Relaxed structures: Nb5SnGe2

One point defect at a time was put into Nb5SnGe2: Ge vacancy (site 1 of 2); Nb-on-Sn antisite; Sn interstitial. The perfect cell has 32 atoms. Its lattice was held, and the atoms relaxed.

Nb5SnGe2 (Fmmm), relaxed in r2SCAN+D3(BJ)-ATM:
{"group": "Fmmm", "cell": {"a": 9.611, "b": 9.611, "c": 12.122}, "sites": [["Ge", "8g", 0.1364, 0, 0], ["Ge", "8h", 0, 0.1367, 0.5], ["Nb", "8e", 0.25, 0.25, 0], ["Nb", "16m", 0, 0.1594, 0.1473], ["Nb", "16n", 0.1592, 0, 0.3531], ["Sn", "8f", 0.25, 0.25, 0.25]]}

A neutral Ge vacancy (site 1 of 2) in Nb5SnGe2 (Fmmm), 32-atom cell, relaxed in r2SCAN:
{"group": "Amm2", "cell": {"a": 9.643, "b": 12.157, "c": 9.643}, "sites": [["Ge", "2a", 0, 0, 0.3756], ["Ge", "2b", 0.5, 0, 0.6142], ["Ge", "2b", 0.5, 0, 0.8874], ["Ge", "4c", 0.1349, 0, 0.7525], ["Ge", "4c", 0.3608, 0, 0.2493], ["Nb", "4c", 0.2447, 0, 0.0023], ["Nb", "4c", 0.2483, 0, 0.5007], ["Nb", "4d", 0, 0.1416, 0.9217], ["Nb", "4d", 0, 0.1473, 0.5921], ["Nb", "4e", 0.5, 0.1467, 0.41], ["Nb", "4e", 0.5, 0.147, 0.0905], ["Nb", "8f", 0.1562, 0.1471, 0.2466], ["Nb", "8f", 0.3392, 0.1468, 0.7485], ["Sn", "8f", 0.2491, 0.2498, 0.4978]]}

A neutral Ge vacancy (site 1 of 2) in Nb5SnGe2 (Fmmm), 32-atom cell, relaxed in PBEsol:
{"group": "Amm2", "cell": {"a": 9.579, "b": 12.062, "c": 9.578}, "sites": [["Ge", "2a", 0, 0, 0.3766], ["Ge", "2b", 0.5, 0, 0.6135], ["Ge", "2b", 0.5, 0, 0.8883], ["Ge", "4c", 0.1355, 0, 0.7526], ["Ge", "4c", 0.3604, 0, 0.2496], ["Nb", "4c", 0.2445, 0, 0.0026], ["Nb", "4c", 0.2483, 0, 0.5008], ["Nb", "4d", 0, 0.1415, 0.9218], ["Nb", "4d", 0, 0.1477, 0.5926], ["Nb", "4e", 0.5, 0.147, 0.4095], ["Nb", "4e", 0.5, 0.1473, 0.091], ["Nb", "8f", 0.1558, 0.1472, 0.246], ["Nb", "8f", 0.3399, 0.1472, 0.7485], ["Sn", "8f", 0.2491, 0.2496, 0.4974]]}

A neutral Ge vacancy (site 1 of 2) in Nb5SnGe2 (Fmmm), 32-atom cell, relaxed in r2SCAN+D3(BJ)-ATM:
{"group": "Amm2", "cell": {"a": 9.611, "b": 12.122, "c": 9.611}, "sites": [["Ge", "2a", 0, 0, 0.3755], ["Ge", "2b", 0.5, 0, 0.6143], ["Ge", "2b", 0.5, 0, 0.8875], ["Ge", "4c", 0.1349, 0, 0.7526], ["Ge", "4c", 0.3609, 0, 0.2494], ["Nb", "4c", 0.2445, 0, 0.0024], ["Nb", "4c", 0.2484, 0, 0.5007], ["Nb", "4d", 0, 0.1416, 0.9219], ["Nb", "4d", 0, 0.1474, 0.5921], ["Nb", "4e", 0.5, 0.1468, 0.4101], ["Nb", "4e", 0.5, 0.1471, 0.0905], ["Nb", "8f", 0.1561, 0.1471, 0.2464], ["Nb", "8f", 0.3393, 0.147, 0.7485], ["Sn", "8f", 0.2491, 0.2497, 0.4977]]}

A neutral Nb-on-Sn antisite in Nb5SnGe2 (Fmmm), 32-atom cell, relaxed in r2SCAN:
{"group": "C222", "cell": {"a": 9.643, "b": 12.157, "c": 9.643}, "sites": [["Ge", "4k", 0.25, 0.25, 0.1148], ["Ge", "4k", 0.25, 0.25, 0.3853], ["Ge", "8l", 0.115, 0.2479, 0.7498], ["Nb", "2c", 0, 0.5, 0.5], ["Nb", "4g", 0, 0.2492, 0], ["Nb", "4h", 0, 0.2451, 0.5], ["Nb", "8l", 0.0859, 0.3966, 0.2561], ["Nb", "8l", 0.0905, 0.1026, 0.2506], ["Nb", "8l", 0.2439, 0.3974, 0.586], ["Nb", "8l", 0.2486, 0.3971, 0.9102], ["Sn", "2a", 0, 0, 0], ["Sn", "2b", 0, 0.5, 0], ["Sn", "2d", 0, 0, 0.5]]}

A neutral Nb-on-Sn antisite in Nb5SnGe2 (Fmmm), 32-atom cell, relaxed in PBEsol:
{"group": "C222", "cell": {"a": 9.578, "b": 12.062, "c": 9.579}, "sites": [["Ge", "4k", 0.25, 0.25, 0.1142], ["Ge", "4k", 0.25, 0.25, 0.386], ["Ge", "8l", 0.1143, 0.2478, 0.7498], ["Nb", "2c", 0, 0.5, 0.5], ["Nb", "4g", 0, 0.2493, 0], ["Nb", "4h", 0, 0.2453, 0.5], ["Nb", "8l", 0.0865, 0.3972, 0.2558], ["Nb", "8l", 0.0911, 0.1023, 0.2504], ["Nb", "8l", 0.2437, 0.3978, 0.5867], ["Nb", "8l", 0.2486, 0.3975, 0.9096], ["Sn", "2a", 0, 0, 0], ["Sn", "2b", 0, 0.5, 0], ["Sn", "2d", 0, 0, 0.5]]}

A neutral Nb-on-Sn antisite in Nb5SnGe2 (Fmmm), 32-atom cell, relaxed in r2SCAN+D3(BJ)-ATM:
{"group": "C222", "cell": {"a": 9.611, "b": 12.122, "c": 9.611}, "sites": [["Ge", "4k", 0.25, 0.25, 0.1148], ["Ge", "4k", 0.25, 0.25, 0.3852], ["Ge", "8l", 0.115, 0.2479, 0.7498], ["Nb", "2c", 0, 0.5, 0.5], ["Nb", "4g", 0, 0.2493, 0], ["Nb", "4h", 0, 0.245, 0.5], ["Nb", "8l", 0.0859, 0.3967, 0.256], ["Nb", "8l", 0.0905, 0.1024, 0.2506], ["Nb", "8l", 0.2441, 0.3975, 0.586], ["Nb", "8l", 0.2486, 0.3973, 0.9101], ["Sn", "2a", 0, 0, 0], ["Sn", "2b", 0, 0.5, 0], ["Sn", "2d", 0, 0, 0.5]]}

A neutral Sn interstitial in Nb5SnGe2 (Fmmm), 32-atom cell, relaxed in r2SCAN:
33
Lattice="3.4091 3.4091 -6.0787 3.4091 3.4091 6.0787 6.8183 -6.8183 0" pbc="T T T"
Nb 9.012 -1.215 -4.431
Nb 4.548 1.139 -4.349
Sn 6.88 0.094 -3.057
Sn 3.504 3.471 -3.057
Nb 7.442 -2.786 -2.229
Nb 11.678 -1.08 -1.87
Nb 4.544 -1.023 -1.868
Nb 2.386 1.135 -1.868
Nb 9.147 1.451 -1.87
Nb 5.771 2.362 -1.861
Sn 9.132 -1.095 -1.28
Ge 7.739 -4.349 -0.075
Ge 5.879 -2.488 -0.075
Ge 2.523 -0.886 -0.074
Ge 11.063 0.836 -0.102
Ge 4.394 0.985 -0.075
Ge 7.731 2.534 -0.064
Ge 5.943 4.322 -0.064
Nb 10.204 -3.378 -0.039
Nb 6.85 -0.023 -0.039
Ge 9.096 -1.131 1.381
Nb 11.584 -1.05 1.687
Nb 4.539 -1.02 1.725
Nb 2.389 1.13 1.725
Nb 9.177 1.357 1.687
Nb 5.774 2.365 1.715
Nb 7.462 -2.765 2.058
Sn 6.888 0.123 2.905
Sn 3.533 3.479 2.905
Nb 4.55 1.141 4.204
Nb 9.023 -1.204 4.254
Nb 6.828 0.056 6.004
Nb 3.466 3.419 6.004

A neutral Sn interstitial in Nb5SnGe2 (Fmmm), 32-atom cell, relaxed in PBEsol:
33
Lattice="3.3864 3.3864 -6.0312 3.3864 3.3864 6.0312 6.7731 -6.7731 0" pbc="T T T"
Nb 8.948 -1.212 -4.4
Nb 4.518 1.132 -4.311
Sn 6.835 0.096 -3.033
Sn 3.482 3.448 -3.033
Nb 7.383 -2.776 -2.23
Nb 11.601 -1.077 -1.855
Nb 4.511 -1.011 -1.855
Nb 2.375 1.124 -1.855
Nb 9.082 1.441 -1.855
Nb 5.74 2.353 -1.853
Sn 9.065 -1.095 -1.28
Ge 7.695 -4.316 -0.075
Ge 5.843 -2.465 -0.075
Ge 2.504 -0.883 -0.072
Ge 10.979 0.819 -0.1
Ge 4.372 0.986 -0.073
Ge 7.68 2.518 -0.062
Ge 5.905 4.293 -0.062
Nb 10.139 -3.347 -0.035
Nb 6.812 -0.02 -0.035
Ge 9.035 -1.125 1.359
Nb 4.507 -1.01 1.714
Nb 11.511 -1.047 1.676
Nb 2.376 1.121 1.714
Nb 9.112 1.351 1.676
Nb 5.741 2.354 1.709
Nb 7.408 -2.752 2.056
Sn 6.845 0.123 2.884
Sn 3.509 3.458 2.884
Nb 8.956 -1.204 4.227
Nb 4.519 1.133 4.168
Nb 6.786 0.053 5.958
Nb 3.44 3.399 5.958

A neutral Sn interstitial in Nb5SnGe2 (Fmmm), 32-atom cell, relaxed in r2SCAN+D3(BJ)-ATM:
33
Lattice="3.3979 3.3979 -6.0608 3.3979 3.3979 6.0608 6.7958 -6.7958 0" pbc="T T T"
Nb 8.981 -1.212 -4.417
Nb 4.535 1.137 -4.333
Sn 6.859 0.093 -3.047
Sn 3.491 3.462 -3.047
Nb 7.418 -2.776 -2.225
Nb 11.641 -1.079 -1.864
Nb 4.529 -1.02 -1.864
Nb 2.378 1.131 -1.864
Nb 9.115 1.447 -1.864
Nb 5.751 2.354 -1.858
Sn 9.103 -1.091 -1.275
Ge 7.714 -4.332 -0.074
Ge 5.862 -2.48 -0.074
Ge 2.516 -0.882 -0.074
Ge 11.025 0.831 -0.102
Ge 4.379 0.981 -0.075
Ge 7.705 2.527 -0.064
Ge 5.925 4.307 -0.064
Nb 10.171 -3.366 -0.039
Nb 6.828 -0.023 -0.039
Ge 9.066 -1.128 1.375
Nb 4.524 -1.017 1.722
Nb 11.547 -1.048 1.682
Nb 2.381 1.126 1.722
Nb 9.145 1.354 1.682
Nb 5.754 2.357 1.712
Nb 7.437 -2.757 2.055
Sn 6.867 0.122 2.895
Sn 3.52 3.469 2.895
Nb 8.993 -1.201 4.241
Nb 4.536 1.138 4.189
Nb 6.807 0.056 5.986
Nb 3.454 3.409 5.986
